Relaxed structures: Fe5CoNi

Biaxial strain was applied to Fe5CoNi in the (100) plane. Positive strain is tensile. Indices refer to the conventional cell of the ordered crystal (Cm). The atoms and the rest of the lattice relaxed, so that the only stress is the imposed one.

Fe5CoNi (Cm), spin-polarized, relaxed in PBEsol (VASP):
{"group": "Cm", "cell": {"a": 8.867, "b": 2.827, "c": 6.243, "beta": 98.71}, "sites": [["Co", "2a", 0.0704, 0.5, 0.7106], ["Fe", "2a", 0.001, 0, 0.9981], ["Fe", "2a", 0.1449, 0, 0.4303], ["Fe", "2a", 0.2123, 0.5, 0.1414], ["Fe", "2a", 0.2854, 0, 0.8593], ["Fe", "2a", 0.3571, 0.5, 0.5734], ["Ni", "2a", 0.429, 0, 0.2868]]}

Fe5CoNi (Cm), spin-polarized, relaxed in GAM (VASP):
{"group": "Cm", "cell": {"a": 9.167, "b": 2.891, "c": 6.413, "beta": 98.61}, "sites": [["Co", "2a", 0.0706, 0.5, 0.7127], ["Fe", "2a", 0.0006, 0, 0.9972], ["Fe", "2a", 0.1429, 0, 0.4311], ["Fe", "2a", 0.2143, 0.5, 0.1441], ["Fe", "2a", 0.2833, 0, 0.8567], ["Fe", "2a", 0.3589, 0.5, 0.5726], ["Ni", "2a", 0.4294, 0, 0.2856]]}

Fe5CoNi (Cm), -1.5% biaxial strain in the (100) plane, spin-polarized, relaxed in r2SCAN (VASP):
{"group": "Cm", "cell": {"a": 9.216, "b": 2.799, "c": 6.244, "beta": 99.28}, "sites": [["Co", "2a", 0.07, 0.5, 0.7124], ["Fe", "2a", 0.0009, 0, 0.9971], ["Fe", "2a", 0.1432, 0, 0.4319], ["Fe", "2a", 0.2138, 0.5, 0.1435], ["Fe", "2a", 0.2834, 0, 0.8574], ["Fe", "2a", 0.3589, 0.5, 0.5726], ["Ni", "2a", 0.4298, 0, 0.2853]]}

Fe5CoNi (Cm), -1.5% biaxial strain in the (100) plane, spin-polarized, relaxed in PBEsol (VASP):
{"group": "Cm", "cell": {"a": 9.026, "b": 2.785, "c": 6.15, "beta": 99.37}, "sites": [["Co", "2a", 0.07, 0.5, 0.7103], ["Fe", "2a", 0.0016, 0, 0.9982], ["Fe", "2a", 0.1445, 0, 0.4304], ["Fe", "2a", 0.2124, 0.5, 0.1412], ["Fe", "2a", 0.2858, 0, 0.8599], ["Fe", "2a", 0.3565, 0.5, 0.5731], ["Ni", "2a", 0.4291, 0, 0.2868]]}

Fe5CoNi (Cm), -1.5% biaxial strain in the (100) plane, spin-polarized, relaxed in GAM (VASP):
{"group": "Cm", "cell": {"a": 9.314, "b": 2.848, "c": 6.317, "beta": 99.27}, "sites": [["Co", "2a", 0.0703, 0.5, 0.713], ["Fe", "2a", 0.0009, 0, 0.9974], ["Fe", "2a", 0.1424, 0, 0.4315], ["Fe", "2a", 0.2146, 0.5, 0.1441], ["Fe", "2a", 0.2835, 0, 0.8567], ["Fe", "2a", 0.3586, 0.5, 0.5721], ["Ni", "2a", 0.4296, 0, 0.2853]]}

Fe5CoNi (Cm), -3% biaxial strain in the (100) plane, spin-polarized, relaxed in r2SCAN (VASP):
{"group": "Cm", "cell": {"a": 9.402, "b": 2.756, "c": 6.149, "beta": 100.14}, "sites": [["Co", "2a", 0.0696, 0.5, 0.7126], ["Fe", "2a", 0.0014, 0, 0.9973], ["Fe", "2a", 0.1426, 0, 0.4324], ["Fe", "2a", 0.2142, 0.5, 0.1437], ["Fe", "2a", 0.2837, 0, 0.8573], ["Fe", "2a", 0.3585, 0.5, 0.5719], ["Ni", "2a", 0.43, 0, 0.2848]]}

Fe5CoNi (Cm), -3% biaxial strain in the (100) plane, spin-polarized, relaxed in PBEsol (VASP):
{"group": "Cm", "cell": {"a": 9.217, "b": 2.742, "c": 6.057, "beta": 100.36}, "sites": [["Co", "2a", 0.0696, 0.5, 0.7097], ["Fe", "2a", 0.0023, 0, 0.9986], ["Fe", "2a", 0.1439, 0, 0.4302], ["Fe", "2a", 0.2128, 0.5, 0.141], ["Fe", "2a", 0.2863, 0, 0.8607], ["Fe", "2a", 0.356, 0.5, 0.5729], ["Ni", "2a", 0.4291, 0, 0.2869]]}

Fe5CoNi (Cm), -3% biaxial strain in the (100) plane, spin-polarized, relaxed in GAM (VASP):
{"group": "Cm", "cell": {"a": 9.493, "b": 2.804, "c": 6.221, "beta": 100.19}, "sites": [["Co", "2a", 0.07, 0.5, 0.7132], ["Fe", "2a", 0.0014, 0, 0.9976], ["Fe", "2a", 0.1417, 0, 0.4319], ["Fe", "2a", 0.2151, 0.5, 0.1444], ["Fe", "2a", 0.2837, 0, 0.8568], ["Fe", "2a", 0.3582, 0.5, 0.5714], ["Ni", "2a", 0.4299, 0, 0.2848]]}

Fe5CoNi (Cm), -4.5% biaxial strain in the (100) plane, spin-polarized, relaxed in r2SCAN (VASP) (doubtful: two programs disagree under PBEsol):
{"group": "Cm", "cell": {"a": 9.708, "b": 2.714, "c": 6.058, "beta": 101.63}, "sites": [["Co", "2a", 0.0686, 0.5, 0.7136], ["Fe", "2a", 0.0019, 0, 0.9976], ["Fe", "2a", 0.1409, 0, 0.4336], ["Fe", "2a", 0.2162, 0.5, 0.1449], ["Fe", "2a", 0.2833, 0, 0.8566], ["Fe", "2a", 0.358, 0.5, 0.57], ["Ni", "2a", 0.431, 0, 0.2837]]}

Fe5CoNi (Cm), -4.5% biaxial strain in the (100) plane, spin-polarized, relaxed in PBEsol (VASP) (doubtful: two programs disagree under PBEsol):
{"group": "Cm", "cell": {"a": 9.515, "b": 2.7, "c": 5.969, "beta": 102.29}, "sites": [["Co", "2a", 0.0698, 0.5, 0.7091], ["Fe", "2a", 0.0031, 0, 0.9993], ["Fe", "2a", 0.1421, 0, 0.4292], ["Fe", "2a", 0.2143, 0.5, 0.1414], ["Fe", "2a", 0.286, 0, 0.8614], ["Fe", "2a", 0.3561, 0.5, 0.5726], ["Ni", "2a", 0.4285, 0, 0.2871]]}

Fe5CoNi (Cm), -4.5% biaxial strain in the (100) plane, spin-polarized, relaxed in GAM (VASP):
{"group": "Cm", "cell": {"a": 9.776, "b": 2.761, "c": 6.129, "beta": 101.76}, "sites": [["Co", "2a", 0.0696, 0.5, 0.7136], ["Fe", "2a", 0.002, 0, 0.9979], ["Fe", "2a", 0.1403, 0, 0.4323], ["Fe", "2a", 0.2162, 0.5, 0.1449], ["Fe", "2a", 0.2839, 0, 0.8569], ["Fe", "2a", 0.3579, 0.5, 0.5701], ["Ni", "2a", 0.4302, 0, 0.2842]]}

Fe5CoNi (Cm), -4.5% biaxial strain in the (100) plane, other dimensions held, spin-polarized, relaxed in r2SCAN (VASP):
{"group": "Cm", "cell": {"a": 9.054, "b": 2.714, "c": 6.053, "beta": 98.31}, "sites": [["Co", "2a", 0.0698, 0.5, 0.7124], ["Fe", "2a", 0.001, 0, 0.9979], ["Fe", "2a", 0.1435, 0, 0.4317], ["Fe", "2a", 0.2133, 0.5, 0.1429], ["Fe", "2a", 0.2846, 0, 0.8577], ["Fe", "2a", 0.3582, 0.5, 0.5721], ["Ni", "2a", 0.4296, 0, 0.2853]]}

Fe5CoNi (Cm), -4.5% biaxial strain in the (100) plane, other dimensions held, spin-polarized, relaxed in PBEsol (VASP):
{"group": "Cm", "cell": {"a": 8.859, "b": 2.7, "c": 5.962, "beta": 98.32}, "sites": [["Co", "2a", 0.0699, 0.5, 0.7088], ["Fe", "2a", 0.0012, 0, 0.9983], ["Fe", "2a", 0.1464, 0, 0.4281], ["Fe", "2a", 0.2109, 0.5, 0.1401], ["Fe", "2a", 0.2869, 0, 0.8615], ["Fe", "2a", 0.3557, 0.5, 0.575], ["Ni", "2a", 0.4289, 0, 0.2881]]}

Fe5CoNi (Cm), -4.5% biaxial strain in the (100) plane, other dimensions held, spin-polarized, relaxed in GAM (VASP):
{"group": "Cm", "cell": {"a": 9.158, "b": 2.761, "c": 6.124, "beta": 98.22}, "sites": [["Co", "2a", 0.0701, 0.5, 0.7131], ["Fe", "2a", 0.001, 0, 0.9981], ["Fe", "2a", 0.1425, 0, 0.4312], ["Fe", "2a", 0.2144, 0.5, 0.1437], ["Fe", "2a", 0.2844, 0, 0.857], ["Fe", "2a", 0.3581, 0.5, 0.5717], ["Ni", "2a", 0.4295, 0, 0.2852]]}
